Relaxed structures: TaRhZn2

In TaRhZn2, a fraction x of the Ta atoms was replaced by Hf. Every composition used one cell of 12 atoms with 3 of these sites, and the atoms and the lattice relaxed.

TaRhZn2 (Cmm2), relaxed in r2SCAN:
{"group": "Cmm2", "cell": {"a": 4.223, "b": 4.226, "c": 6.619}, "sites": [["Rh", "2b", 0, 0.5, 0.2454], ["Ta", "2a", 0, 0, 0.9997], ["Zn", "2a", 0, 0, 0.4845], ["Zn", "2b", 0, 0.5, 0.7179]]}

TaRhZn2 (Cmm2), relaxed in PBEsol:
{"group": "Cmm2", "cell": {"a": 4.199, "b": 4.2, "c": 6.602}, "sites": [["Rh", "2b", 0, 0.5, 0.2457], ["Ta", "2a", 0, 0, 0.9994], ["Zn", "2a", 0, 0, 0.4849], ["Zn", "2b", 0, 0.5, 0.7175]]}

TaRhZn2 (Cmm2), relaxed in r2SCAN+SOC:
{"group": "Cmm2", "cell": {"a": 4.221, "b": 4.223, "c": 6.625}, "sites": [["Rh", "2b", 0, 0.5, 0.2454], ["Ta", "2a", 0, 0, 0.9995], ["Zn", "2a", 0, 0, 0.4845], ["Zn", "2b", 0, 0.5, 0.718]]}

TaRhZn2 (Cmm2), relaxed in HSE06:
{"group": "Cmm2", "cell": {"a": 4.239, "b": 4.241, "c": 6.692}, "sites": [["Rh", "2b", 0, 0.5, 0.2407], ["Ta", "2a", 0, 0, 0.003], ["Zn", "2a", 0, 0, 0.4796], ["Zn", "2b", 0, 0.5, 0.7242]]}

TaRhZn2 (started in Cmm2), relaxed in HSE12:
{"group": "P4mm", "cell": {"a": 2.995, "c": 6.688}, "sites": [["Rh", "1b", 0.5, 0.5, 0.2408], ["Ta", "1a", 0, 0, 0.0032], ["Zn", "1a", 0, 0, 0.4789], ["Zn", "1b", 0.5, 0.5, 0.7246]]}

HfTa2Rh3Zn6 (Cmm2), relaxed in PBEsol:
{"group": "Cmm2", "cell": {"a": 4.241, "b": 12.782, "c": 6.566}, "sites": [["Hf", "2a", 0, 0, 0.0081], ["Rh", "2b", 0, 0.5, 0.2452], ["Rh", "4e", 0, 0.1685, 0.2502], ["Ta", "4e", 0, 0.3277, 0.9978], ["Zn", "2a", 0, 0, 0.4837], ["Zn", "2b", 0, 0.5, 0.7177], ["Zn", "4e", 0, 0.1661, 0.7102], ["Zn", "4e", 0, 0.3356, 0.4857]]}

HfTa2Rh3Zn6 (Cmm2), relaxed in r2SCAN+SOC:
{"group": "Cmm2", "cell": {"a": 4.262, "b": 12.838, "c": 6.602}, "sites": [["Hf", "2a", 0, 0, 0.9905], ["Rh", "2b", 0, 0.5, 0.7551], ["Rh", "4e", 0, 0.1685, 0.7495], ["Ta", "4e", 0, 0.3273, 0.0029], ["Zn", "2a", 0, 0, 0.5168], ["Zn", "2b", 0, 0.5, 0.2811], ["Zn", "4e", 0, 0.1656, 0.2899], ["Zn", "4e", 0, 0.3356, 0.5148]]}

HfTa2Rh3Zn6 (Cmm2), relaxed in HSE06:
{"group": "Cmm2", "cell": {"a": 4.257, "b": 12.857, "c": 6.728}, "sites": [["Hf", "2a", 0, 0, 0.0152], ["Rh", "2b", 0, 0.5, 0.2415], ["Rh", "4e", 0, 0.1687, 0.2477], ["Ta", "4e", 0, 0.3268, 0.9994], ["Zn", "2a", 0, 0, 0.4782], ["Zn", "2b", 0, 0.5, 0.7244], ["Zn", "4e", 0, 0.1651, 0.7146], ["Zn", "4e", 0, 0.3358, 0.4799]]}

HfTa2Rh3Zn6 (Cmm2), relaxed in HSE12:
{"group": "Cmm2", "cell": {"a": 4.251, "b": 12.85, "c": 6.726}, "sites": [["Hf", "2a", 0, 0, 0.0159], ["Rh", "2b", 0, 0.5, 0.2416], ["Rh", "4e", 0, 0.1687, 0.2479], ["Ta", "4e", 0, 0.3268, 0.9994], ["Zn", "2a", 0, 0, 0.4777], ["Zn", "2b", 0, 0.5, 0.7246], ["Zn", "4e", 0, 0.1649, 0.7147], ["Zn", "4e", 0, 0.3358, 0.4794]]}

Hf2TaRh3Zn6 (Cmm2), relaxed in PBEsol:
{"group": "Cmm2", "cell": {"a": 4.299, "b": 12.913, "c": 6.539}, "sites": [["Hf", "4e", 0, 0.3387, 0.0054], ["Rh", "2b", 0, 0.5, 0.2544], ["Rh", "4e", 0, 0.165, 0.2505], ["Ta", "2a", 0, 0, 0.9995], ["Zn", "2a", 0, 0, 0.4826], ["Zn", "2b", 0, 0.5, 0.7035], ["Zn", "4e", 0, 0.1632, 0.7105], ["Zn", "4e", 0, 0.3302, 0.4849]]}

Hf2TaRh3Zn6 (Cmm2), relaxed in r2SCAN+SOC:
{"group": "Cmm2", "cell": {"a": 4.322, "b": 12.989, "c": 6.566}, "sites": [["Hf", "4e", 0, 0.3394, 0.0072], ["Rh", "2b", 0, 0.5, 0.2549], ["Rh", "4e", 0, 0.165, 0.25], ["Ta", "2a", 0, 0, 0.9958], ["Zn", "2a", 0, 0, 0.4825], ["Zn", "2b", 0, 0.5, 0.7028], ["Zn", "4e", 0, 0.1635, 0.7112], ["Zn", "4e", 0, 0.33, 0.4849]]}

HfRhZn2 (Cmm2), relaxed in r2SCAN (doubtful: two programs disagree under PBEsol):
{"group": "Cmm2", "cell": {"a": 4.461, "b": 4.463, "c": 6.331}, "sites": [["Hf", "2a", 0, 0, 0.9932], ["Rh", "2b", 0, 0.5, 0.7526], ["Zn", "2a", 0, 0, 0.5113], ["Zn", "2b", 0, 0.5, 0.2954]]}

HfRhZn2 (Cmm2), relaxed in PBEsol (doubtful: two programs disagree under PBEsol):
{"group": "Cmm2", "cell": {"a": 4.364, "b": 4.364, "c": 6.489}, "sites": [["Hf", "2a", 0, 0, 0.0062], ["Rh", "2b", 0, 0.5, 0.2531], ["Zn", "2a", 0, 0, 0.4841], ["Zn", "2b", 0, 0.5, 0.7041]]}

HfRhZn2 (Cmm2), relaxed in r2SCAN+SOC:
{"group": "Cmm2", "cell": {"a": 4.458, "b": 4.46, "c": 6.332}, "sites": [["Hf", "2a", 0, 0, 0.0067], ["Rh", "2b", 0, 0.5, 0.2474], ["Zn", "2a", 0, 0, 0.4886], ["Zn", "2b", 0, 0.5, 0.7048]]}

HfRhZn2 (Cmm2), relaxed in HSE06:
{"group": "Cmm2", "cell": {"a": 4.472, "b": 4.476, "c": 6.44}, "sites": [["Hf", "2a", 0, 0, 0.0106], ["Rh", "2b", 0, 0.5, 0.2437], ["Zn", "2a", 0, 0, 0.4845], ["Zn", "2b", 0, 0.5, 0.7086]]}

HfRhZn2 (Cmm2), relaxed in HSE12:
{"group": "Cmm2", "cell": {"a": 4.466, "b": 4.471, "c": 6.444}, "sites": [["Hf", "2a", 0, 0, 0.0108], ["Rh", "2b", 0, 0.5, 0.2436], ["Zn", "2a", 0, 0, 0.4843], ["Zn", "2b", 0, 0.5, 0.7088]]}
